Relaxed structures: BiSbS3

One point defect at a time was put into a sheet of BiSbS3: Sb vacancy; Sb-on-S antisite (next to 1 Bi and 2 Sb). The perfect cell has 20 atoms. Its lattice was held, and the atoms relaxed.

A neutral Sb vacancy in a sheet of BiSbS3, 20-atom cell, spin-polarized, relaxed in r2SCAN (VASP):
19
Lattice="-7.8611 0 0 3.9305 -7.2233 0 0 0 19.6146" pbc="T T F"
S -4.913 -4.389 6.468
S -0.983 -3.942 6.504
S -6.983 -0.332 7.027
S -2.843 -0.332 7.027
Sb 2.948 -6.323 7.895
Bi -2.844 -2.907 7.886
Bi 0.879 -2.907 7.886
S -3.154 -5.421 9.696
S 1.189 -5.421 9.696
S -0.983 -2.07 9.842
S -4.913 -1.937 10.071
Bi -4.913 -4.375 11.466
Bi -0.983 -4.085 11.579
Sb -6.823 -0.78 11.645
Sb -3.003 -0.78 11.645
S -0.983 -6.976 12.984
S 2.948 -6.897 12.955
S -2.844 -2.887 13.011
S 0.878 -2.887 13.011

A neutral Sb vacancy in a sheet of BiSbS3, 20-atom cell, spin-polarized, relaxed in PBE (GPAW):
19
Lattice="-7.9384 0 0 3.9692 -7.0785 0 0 0 19.6146" pbc="T T F"
S -4.962 -4.264 6.494
S -0.992 -3.895 6.496
S -7.05 -0.313 6.926
S -2.873 -0.313 6.926
Sb 2.977 -6.248 7.915
Bi -2.866 -2.845 7.891
Bi 0.881 -2.845 7.891
S -3.16 -5.361 9.743
S 1.176 -5.361 9.743
S -0.992 -1.924 9.839
S -4.962 -1.842 10.049
Bi -4.962 -4.27 11.53
Bi -0.992 -4.082 11.568
Sb -6.914 -0.746 11.623
Sb -3.009 -0.746 11.623
S -0.992 -6.758 12.97
S 2.977 -6.753 13.001
S -2.868 -2.884 13.034
S 0.883 -2.884 13.034

A neutral Sb-on-S antisite (next to 1 Bi and 2 Sb) in a sheet of BiSbS3, 20-atom cell, spin-polarized, relaxed in r2SCAN (VASP):
20
Lattice="-7.8611 0 0 3.9305 -7.2233 0 0 0 19.6146" pbc="T T F"
Sb -2.948 -0.616 6.128
S -4.886 -4.425 6.584
S -1.01 -4.425 6.584
S -6.878 -0.398 6.578
Sb -1.014 -6.581 7.801
Sb 2.979 -6.581 7.801
Bi -2.948 -3.104 8.025
Bi 0.983 -3.106 8.173
S 0.983 -5.212 9.795
S -4.936 -2.002 9.843
S -0.959 -2.002 9.843
S -2.948 -5.288 9.933
Bi -4.901 -4.103 11.588
Bi -0.994 -4.103 11.588
Sb -6.878 -0.619 11.762
Sb -2.948 -0.601 11.803
S -0.959 -6.788 13.089
S 2.924 -6.788 13.089
S -2.948 -2.748 13.064
S 0.983 -2.741 13.073

A neutral Sb-on-S antisite (next to 1 Bi and 2 Sb) in a sheet of BiSbS3, 20-atom cell, spin-polarized, relaxed in PBE (GPAW):
20
Lattice="-7.9384 0 0 3.9692 -7.0785 0 0 0 19.6146" pbc="T T F"
Sb -2.977 -0.555 6.07
S -4.928 -4.27 6.557
S -1.026 -4.27 6.557
S -6.946 -0.412 6.56
Sb -1.023 -6.44 7.822
Sb 3.008 -6.44 7.822
Bi -2.977 -2.98 7.99
Bi 0.992 -2.996 8.155
S 0.992 -5.187 9.786
S -4.994 -1.877 9.847
S -0.96 -1.877 9.847
S -2.977 -5.254 9.92
Bi -4.955 -4.084 11.61
Bi -0.999 -4.084 11.61
Sb -6.946 -0.639 11.742
Sb -2.977 -0.613 11.805
S -0.957 -6.632 13.111
S 2.942 -6.632 13.111
S -2.977 -2.769 13.11
S 0.992 -2.775 13.113
